Relaxed structures: In3Al2As2Sb3

In In3Al2As2Sb3, every Al atom was replaced by B or Ga. Each began in the structure of In3Al2As2Sb3, and the atoms and the lattice relaxed within its symmetry.

In3B2As2Sb3 (R3m), unstable to distortion according to a learned potential, relaxed in r2SCAN (VASP):
{"group": "R3m", "cell": {"a": 4.155, "c": 52.692}, "sites": [["As", "3a", 0, 0, 0.5423], ["As", "3a", 0, 0, 0.7475], ["B", "3a", 0, 0, 0.1983], ["B", "3a", 0, 0, 0.4038], ["In", "3a", 0, 0, 0.0028], ["In", "3a", 0, 0, 0.5919], ["In", "3a", 0, 0, 0.7971], ["Sb", "3a", 0, 0, 0.1554], ["Sb", "3a", 0, 0, 0.3607], ["Sb", "3a", 0, 0, 0.9502]]}

In3B2As2Sb3 (R3m), unstable to distortion according to a learned potential, relaxed in PBEsol (VASP):
{"group": "R3m", "cell": {"a": 4.067, "c": 53.233}, "sites": [["As", "3a", 0, 0, 0.5418], ["As", "3a", 0, 0, 0.7472], ["B", "3a", 0, 0, 0.1987], ["B", "3a", 0, 0, 0.4043], ["In", "3a", 0, 0, 0.0025], ["In", "3a", 0, 0, 0.5909], ["In", "3a", 0, 0, 0.7963], ["Sb", "3a", 0, 0, 0.1562], ["Sb", "3a", 0, 0, 0.3616], ["Sb", "3a", 0, 0, 0.9505]]}

In3Ga2As2Sb3 (R3m), relaxed in r2SCAN (VASP):
{"group": "R3m", "cell": {"a": 4.396, "c": 54.192}, "sites": [["As", "3a", 0, 0, 0.5466], ["As", "3a", 0, 0, 0.7494], ["Ga", "3a", 0, 0, 0.2006], ["Ga", "3a", 0, 0, 0.4035], ["In", "3a", 0, 0, 0.0009], ["In", "3a", 0, 0, 0.5953], ["In", "3a", 0, 0, 0.7982], ["Sb", "3a", 0, 0, 0.1517], ["Sb", "3a", 0, 0, 0.3545], ["Sb", "3a", 0, 0, 0.9491]]}

In3Ga2As2Sb3 (R3m), relaxed in PBEsol (VASP):
{"group": "R3m", "cell": {"a": 4.376, "c": 53.97}, "sites": [["As", "3a", 0, 0, 0.5465], ["As", "3a", 0, 0, 0.7493], ["Ga", "3a", 0, 0, 0.2008], ["Ga", "3a", 0, 0, 0.4037], ["In", "3a", 0, 0, 0.0009], ["In", "3a", 0, 0, 0.5953], ["In", "3a", 0, 0, 0.7982], ["Sb", "3a", 0, 0, 0.1517], ["Sb", "3a", 0, 0, 0.3545], ["Sb", "3a", 0, 0, 0.9491]]}

In3Ga2As2Sb3 (R3m), held on the lattice of In3Al2As2Sb3, relaxed in r2SCAN (VASP):
{"group": "R3m", "cell": {"a": 4.386, "c": 54.173}, "sites": [["As", "3a", 0, 0, 0.5466], ["As", "3a", 0, 0, 0.7494], ["Ga", "3a", 0, 0, 0.2006], ["Ga", "3a", 0, 0, 0.4036], ["In", "3a", 0, 0, 0.0009], ["In", "3a", 0, 0, 0.5953], ["In", "3a", 0, 0, 0.7982], ["Sb", "3a", 0, 0, 0.1517], ["Sb", "3a", 0, 0, 0.3545], ["Sb", "3a", 0, 0, 0.9491]]}

In3Ga2As2Sb3 (R3m), held on the lattice of In3Al2As2Sb3, relaxed in PBEsol (VASP):
{"group": "R3m", "cell": {"a": 4.372, "c": 53.934}, "sites": [["As", "3a", 0, 0, 0.5465], ["As", "3a", 0, 0, 0.7493], ["Ga", "3a", 0, 0, 0.2008], ["Ga", "3a", 0, 0, 0.4037], ["In", "3a", 0, 0, 0.0009], ["In", "3a", 0, 0, 0.5953], ["In", "3a", 0, 0, 0.7982], ["Sb", "3a", 0, 0, 0.1518], ["Sb", "3a", 0, 0, 0.3545], ["Sb", "3a", 0, 0, 0.9491]]}
